Relaxed structures: Si

Films of Si were cut with (001), (110), (111) or (311) faces. Hydrogen caps every broken bond. The in-plane lattice was held at the bulk's, and all atoms relaxed.

The (311) surface of Si (Fd-3m), 9.8 Å film, hydrogen-capped, relaxed in PBEsol (Quantum ESPRESSO):
18
Lattice="3.8412 0 0 -1.9206 6.3699 0 0 0 23.3439" pbc="T T F"
H 0 0.398 6.499
H -1.157 3.867 6.559
H 1.157 3.867 6.559
Si 0 3.464 7.399
Si 0 1.156 7.804
Si 1.921 0.575 9.018
Si 0 4.633 9.429
Si 1.921 4.052 10.651
Si 1.921 1.737 11.059
Si 0 1.159 12.285
Si 1.921 5.213 12.692
Si 0 4.632 13.915
Si 0 2.32 14.326
Si 1.921 1.739 15.54
Si 0 5.802 15.945
H 1.921 2.497 16.845
H -1.157 5.398 16.784
H 1.157 5.398 16.784
